Hexagonal Al3P3N8 from first principles

Al3P3N8 was derived from Al3V3N8 (P-6; itself made from Ge3N4 by substitution) by replacing V by P.

Method
The geometry is from LDA (GPAW, 850 eV cutoff) under symmetry constraints. Single-point runs followed with r2SCAN (VASP). Values from the machine-learned potential SevenNet-l3i5 follow a separate relaxation.

Computing times, on virtual CPUs of a shared server
Method | k-points | One run
LDA (GPAW) | 5×5×11 | 4.1 min on 2 CPUs
r2SCAN (VASP) | 5×5×11 | not given
SevenNet-l3i5 | n/a | under 1 s on 1 CPU
One run is the wall time to compute the 14-atom cell from scratch, at fixed geometry with those k-points, plus any analysis of its bands, orbitals and charges, which differs between methods.

The formation energy's elemental references include orthorhombic P.

Structure
The crystal is hexagonal (P-6). Its primitive cell in extended XYZ format, in Å:
14
Lattice="6.7144 0 -3.8766 -6.7144 0 -3.8766 0 2.8523 0" pbc="T T T"
N 2.238 1.426 -3.877
N -2.238 0 -3.877
N -2.018 1.426 -6.573
N 0.311 0 -5.145
N 4.301 0 -4.911
N -4.683 1.426 -2.719
N 2.103 0 -1.573
N -0.013 1.426 -2.338
Al -1.618 0 -5.51
Al -1.134 0 -2.522
Al -3.963 0 -3.597
P 3.962 1.426 -4.08
P 1.2 1.426 -5.268
P 1.552 1.426 -2.281

Properties
Property | LDA | SevenNet-l3i5 | r2SCAN
Band gap (eV) | 0.42 | n/a | 0.79
Formation energy (eV/atom) | −1.011 | −0.780 | n/a
Volume per atom (Å³) | 10.61 | 10.93 | n/a
Bulk modulus (GPa) | n/a | 190 | n/a

In LDA the gap is nearly direct; the valence edge is mainly N p; the conduction edge is mainly P s, P p and N s. Local-orbital PBE in the program SIESTA disagrees on the band gap, giving 0.16 eV.

Stability
At 0 K, SevenNet-l3i5 finds no imaginary vibration in a supercell of 56 atoms.